Relaxed structures: Ba5Al5Pb

In Ba5Al5Pb, one Ba atom in 15 (5-fold site) was replaced by Sr or La. All runs used one cell of 33 atoms, in which the atoms and the lattice relaxed.

Ba5Al5Pb (P-6m2), relaxed in r2SCAN (VASP):
{"group": "P-6m2", "cell": {"a": 6.107, "c": 11.18}, "sites": [["Al", "2i", "2/3", "1/3", 0.3288], ["Al", "3k", 0.0287, 0.5144, 0.5], ["Ba", "1e", "2/3", "1/3", 0], ["Ba", "2g", 0, 0, 0.3289], ["Ba", "2h", "1/3", "2/3", 0.204], ["Pb", "1a", 0, 0, 0]]}

Sr substituting for Ba (5-fold site) in Ba5Al5Pb (P-6m2), 1 in 15, relaxed in r2SCAN (VASP):
{"group": "P-62m", "cell": {"a": 10.524, "c": 11.174}, "sites": [["Al", "2e", 0, 0, 0.3223], ["Al", "3g", 0, 0.8242, 0.5], ["Al", "4h", "1/3", "2/3", 0.3284], ["Al", "6k", 0.1524, 0.6676, 0.5], ["Ba", "2c", "1/3", "2/3", 0], ["Ba", "6i", 0, 0.3336, 0.3283], ["Ba", "6i", 0, 0.6687, 0.2031], ["Pb", "3f", 0, 0.3267, 0], ["Sr", "1a", 0, 0, 0]]}

Sr substituting for Ba (5-fold site) in Ba5Al5Pb (P-6m2), 1 in 15, relaxed in PBE (Quantum ESPRESSO):
{"group": "P-62m", "cell": {"a": 10.556, "c": 11.133}, "sites": [["Al", "2e", 0, 0, 0.3201], ["Al", "3g", 0, 0.8236, 0.5], ["Al", "4h", "1/3", "2/3", 0.3254], ["Al", "6k", 0.1526, 0.6674, 0.5], ["Ba", "2c", "1/3", "2/3", 0], ["Ba", "6i", 0, 0.3336, 0.3301], ["Ba", "6i", 0, 0.6685, 0.2034], ["Pb", "3f", 0, 0.3271, 0], ["Sr", "1a", 0, 0, 0]]}

La substituting for Ba (5-fold site) in Ba5Al5Pb (P-6m2), 1 in 15, relaxed in r2SCAN (VASP):
{"group": "P-62m", "cell": {"a": 10.481, "c": 11.174}, "sites": [["Al", "2e", 0, 0, 0.3165], ["Al", "3g", 0, 0.8276, 0.5], ["Al", "4h", "1/3", "2/3", 0.3263], ["Al", "6k", 0.1537, 0.6681, 0.5], ["Ba", "2c", "1/3", "2/3", 0], ["Ba", "6i", 0, 0.3334, 0.3279], ["Ba", "6i", 0, 0.6681, 0.2058], ["La", "1a", 0, 0, 0], ["Pb", "3f", 0, 0.3164, 0]]}

La substituting for Ba (5-fold site) in Ba5Al5Pb (P-6m2), 1 in 15, relaxed in PBE (Quantum ESPRESSO):
{"group": "P-62m", "cell": {"a": 10.505, "c": 11.143}, "sites": [["Al", "2e", 0, 0, 0.3134], ["Al", "3g", 0, 0.8278, 0.5], ["Al", "4h", "1/3", "2/3", 0.3237], ["Al", "6k", 0.1538, 0.6681, 0.5], ["Ba", "2c", "1/3", "2/3", 0], ["Ba", "6i", 0, 0.3333, 0.3291], ["Ba", "6i", 0, 0.6681, 0.2055], ["La", "1a", 0, 0, 0], ["Pb", "3f", 0, 0.3172, 0]]}
